Computed properties of Sn2Ge3C (P3m1)

The starting structure is that of Ge (Fd-3m), with 1/3 of the Ge replaced by Sn and 1/6 of the Ge replaced by C in one ordered arrangement.

How was it computed?
The geometry is from r2SCAN (our DFT code, 500 eV cutoff) under symmetry constraints. Values from the hybrid HSE06 (our DFT code) follow a separate relaxation.

Computing times, on virtual CPUs of a shared AMD EPYC server
Method | k-points | One run
r2SCAN (our DFT code) | 12×12×4 | 66 s on 1 CPU
r2SCAN (GPAW) | 12×12×4 | not given
mBEEF (VASP) | 12×12×4 | not given
r2SCAN+SOC (our DFT code) | 12×12×4 | 2.3 min on 1 CPU
HSE06 (our DFT code) | 10×10×3 | 74 s on 4 CPUs
One run is the wall time to compute the 6-atom cell from scratch, at fixed geometry with those k-points, plus any analysis of its bands, orbitals and charges, which differs between methods.

The formation energy's elemental references include diamond-cubic C. HSE06 tends to make a metal's bands too wide and its moments too large, so a GGA is often nearer to measurement.

Where are the atoms?
The crystal is trigonal (P3m1). Its primitive cell in JSON:
{"lattice_angstrom": [[3.9668, 0.0, 0.0], [-1.9834, 3.4353, 0.0], [0.0, 0.0, 9.8844]], "species": ["C", "Ge", "Ge", "Ge", "Sn", "Sn"], "fractional": [[0.0, 0.0, 0.7734], [0.0, 0.0, 0.9757], [0.6667, 0.3333, 0.0627], [0.6667, 0.3333, 0.3083], [0.3333, 0.6667, 0.4209], [0.3333, 0.6667, 0.7091]]}

What does the calculation predict?
Method | Formation energy (eV/atom) | Volume per atom (Å³)
r2SCAN | 0.412 | 22.45
HSE06 | 0.455 | 22.35

It has no band gap in r2SCAN. It has none in HSE06 either.

What is known of its stability?
At 0 K, the machine-learned potential MACE-MPA-0 finds no imaginary vibration in a supercell of 24 atoms. In r2SCAN it is unstable against its elements.